Tetragonal Co2PdFe4 from first principles

Co2PdFe4 was modelled from Co2PdNi4 (I4mm; itself made from Ni by substitution) by replacing Ni by Fe.

PBEsol: plane-wave DFT (our DFT code), gave the structure
HSE06: hybrid DFT (our DFT code), at the PBEsol geometry
MACE-MPA-0: machine-learned potential, relaxed for itself
r2SCAN: meta-GGA DFT (VASP), at the PBEsol geometry

Computing times, on virtual CPUs of a shared AMD EPYC server
Method | k-points | One run
PBEsol (our DFT code) | 14×14×14 | 2.4 min on 4 CPUs
r2SCAN (VASP) | 14×14×14 | not given
HSE06 (our DFT code) | 11×11×11 | 2.6 min on 16 CPUs
MACE-MPA-0 | n/a | under 1 s on 1 CPU
PBEsol+DMFT (w2dynamics) | 12×12×12 | not given
One run is the wall time to compute the 7-atom cell from scratch, at fixed geometry with those k-points, plus any analysis of its bands, orbitals and charges, which differs between methods. DMFT's k-points and times are for primitive cells, which can have fewer atoms, and one run covers its bands and all the iterations of its loop.

The cell's proportions changed by 32% as it relaxed. HSE06 tends to make a metal's bands too wide and its moments too large, so a GGA is often nearer to measurement. The density of states is a broadened average over interpolated bands, and can be 20% or more from the value at the Fermi level itself. Bulk Co2PdFe4 was computed with parallel spins. At its relaxed geometry under PBEsol, one antiparallel start ends within 15 meV per magnetic atom, so the true order is left open.

The crystal is tetragonal (I4mm). Its primitive cell in fractional coordinates:
a, b, c = 2.797, 2.797, 10.565 Å; α, β, γ = 97.61°, 82.39°, 90°
Co 0.8586 0.1414 0.2828
Co 0.7269 0.2731 0.5461
Fe 0.9943 0.0057 0.0114
Fe 0.4256 0.5744 0.1488
Fe 0.2898 0.7102 0.4204
Fe 0.5618 0.4382 0.8764
Pd 0.143 0.857 0.7141

Property | Method and value
Formation energy (eV/atom) | PBEsol gives 0.014, MACE-MPA-0 gives −0.003
Spin moment per atom (μB) | PBEsol gives 2.01, HSE06 gives 2.26, r2SCAN gives 2.14
Volume per atom (Å³) | PBEsol gives 11.60, MACE-MPA-0 gives 12.35
Bulk modulus (GPa) | MACE-MPA-0 gives 180
Density of states at E_F (states/eV per atom) | PBEsol gives 0.74, HSE06 gives 0.30, r2SCAN gives 0.48

It has no band gap in PBEsol, and the states at the Fermi level are mainly Fe d and Co d. It has none in HSE06 either. Dynamical mean-field theory (PBEsol+DMFT in w2dynamics; U = 7.3 eV and J = 0.88 eV on Co d; U = 6.6 eV and J = 0.82 eV on Fe d; U = 5.1 eV and J = 0.7 eV on Pd d) describes the paramagnet at 600 K. Such results depend on U and J. The paramagnet is a bad metal, in which d electrons of Fe scatter too strongly to form quasiparticles, so it has no mass enhancement. It has unscreened d moments of up to 2.4 μB.

At 0 K, MACE-MPA-0 finds no imaginary vibration in a supercell of 28 atoms.